Crystal record: GdAgOSe (P4/nmm)

GdAgOSe was built from GdCuOSe (P4/nmm) by replacing Cu by Ag.

Structure relaxed by PBEsol in our DFT code. Also run on that structure: PBEsol+SOC (VASP). Relaxed separately: the hybrid HSE06 (VASP).

Computing times, on virtual CPUs of a shared AMD EPYC server
Method | k-points | One run
PBEsol (our DFT code) | 6×6×3 | 36 s on 1 CPU
PBEsol+SOC (VASP) | 6×6×3 | not given
TASK (VASP) | 6×6×3 | not given
r2SCAN (our DFT code) | 6×6×3 | 36 s on 1 CPU
r2SCANh (VASP) | 3×3×2 | not given
HSE06 (VASP) | 4×4×2 | not given
One run is the wall time to compute the 8-atom cell from scratch, at fixed geometry with those k-points, plus any analysis of its bands, orbitals and charges, which differs between methods. Semilocal runs correct the energies, forces and stresses of HSE06 (VASP) for a coarse k-mesh, and a single run's time leaves them out.

A machine-learned potential finds that this structure, once disturbed, distorts and gains at least 10 meV per atom. PBEsol: Without U the 4f levels lie too near the Fermi level. HSE06: An open 4f shell can settle in one of several states. PBEsol+SOC: Without U the 4f levels lie too near the Fermi level; the spins' axis needn't be the easy one; such a functional's orbital moments tend to be too small, by 30 to 50% in metallic Fe and Co and several times over in CoO; the orbital moments and any gap depend on which of an open shell's states the run finds, which needn't be the lowest. The HSE06 k-mesh is coarse, which can put its gap about 0.05 eV off. Bulk GdAgOSe was computed with parallel spins. At its relaxed geometry under PBEsol, the lower of two antiparallel starts ends within 15 meV per magnetic atom, so the true order is left open.

The crystal is tetragonal (P4/nmm). Its primitive cell in extended XYZ format, in Å:
8
Lattice="3.9456 0 0 0 3.9456 0 0 0 9.1842" pbc="T T T"
O 0 0 4.592
O 1.973 1.973 4.592
Ag 0 0 0
Ag 1.973 1.973 0
Se 1.973 0 7.282
Se 0 1.973 1.903
Gd 1.973 0 3.466
Gd 0 1.973 5.718

Method | Band gap (eV) | Formation energy (eV/atom) | Spin moment per atom (μB) | Volume per atom (Å³)
PBEsol | 0.99 | −1.976 | 1.75 | 17.87
HSE06 | 1.95 | −2.077 | 1.75 | 18.69
PBEsol+SOC | 0.87 | n/a | 1.74 | n/a

In PBEsol the valence edge is mainly Se p; the conduction edge is mainly Ag s, Se p, Gd s and Se s.

At 0 K, PBEsol finds no imaginary vibration at the zone centre, though the machine-learned potential SevenNet-0 finds a vibration that is very soft or unstable.